Relaxed structures: ScInN2

Films of ScInN2 with (10-10) faces were cut to different thicknesses. Each has the bulk's composition, and bare surfaces. Indices refer to the conventional cell of the ordered crystal (R-3m). On the cubic axes of the simpler crystal in which Sc and In aren't told apart, (10-10) is of the type {211}. The in-plane lattice was held at the bulk's, and all atoms relaxed.

The (10-10) surface of ScInN2 (R-3m), 3.7 Å film, relaxed in PBEsol (Quantum ESPRESSO):
16
Lattice="3.2498 0 0 0 15.5565 0 0 0 15.8113" pbc="T T F"
In 1.625 4.583 6.71
N 0 6.04 6.752
Sc 1.625 12.289 6.841
N 0 13.542 6.865
N 1.625 10.039 7.037
N 1.625 2.391 7.156
Sc 1.625 7.864 7.336
In 1.625 0.15 7.352
Sc 0 2.507 8.476
In 0 10.221 8.46
N 0 7.98 8.655
N 0 0.332 8.775
N 1.625 12.385 8.946
Sc 0 13.638 8.971
N 1.625 4.331 9.059
In 0 5.788 9.101
